Relaxed structures: Ag2In4Sn

Biaxial strain was applied to Ag2In4Sn in the (100) plane. Positive strain is tensile. The atoms and the rest of the lattice relaxed, so that the only stress is the imposed one.

Ag2In4Sn (I4mm), +0.8% biaxial strain in the (100) plane, relaxed in PBEsol (VASP):
{"group": "Imm2", "cell": {"a": 3.176, "b": 3.234, "c": 31.221}, "sites": [["Ag", "2a", 0, 0, 0.2942], ["Ag", "2a", 0, 0, 0.8491], ["In", "2a", 0, 0, 0.1525], ["In", "2a", 0, 0, 0.4098], ["In", "2a", 0, 0, 0.5702], ["In", "2a", 0, 0, 0.7337], ["Sn", "2a", 0, 0, 0.9905]]}

Ag2In4Sn (I4mm), +1.6% biaxial strain in the (100) plane, relaxed in PBEsol (VASP):
{"group": "Imm2", "cell": {"a": 3.149, "b": 3.26, "c": 31.468}, "sites": [["Ag", "2a", 0, 0, 0.2941], ["Ag", "2a", 0, 0, 0.8489], ["In", "2a", 0, 0, 0.1528], ["In", "2a", 0, 0, 0.4095], ["In", "2a", 0, 0, 0.5705], ["In", "2a", 0, 0, 0.7337], ["Sn", "2a", 0, 0, 0.9906]]}

Ag2In4Sn (I4mm), +2.4% biaxial strain in the (100) plane, relaxed in PBEsol (VASP):
{"group": "Imm2", "cell": {"a": 3.124, "b": 3.286, "c": 31.716}, "sites": [["Ag", "2a", 0, 0, 0.2939], ["Ag", "2a", 0, 0, 0.8485], ["In", "2a", 0, 0, 0.1531], ["In", "2a", 0, 0, 0.4091], ["In", "2a", 0, 0, 0.5709], ["In", "2a", 0, 0, 0.7337], ["Sn", "2a", 0, 0, 0.9907]]}

Ag2In4Sn (I4mm), +2.4% biaxial strain in the (100) plane, other dimensions held, relaxed in PBEsol (VASP):
{"group": "Imm2", "cell": {"a": 3.209, "b": 3.286, "c": 31.716}, "sites": [["Ag", "2a", 0, 0, 0.2951], ["Ag", "2a", 0, 0, 0.8487], ["In", "2a", 0, 0, 0.1533], ["In", "2a", 0, 0, 0.4087], ["In", "2a", 0, 0, 0.5693], ["In", "2a", 0, 0, 0.7354], ["Sn", "2a", 0, 0, 0.9895]]}
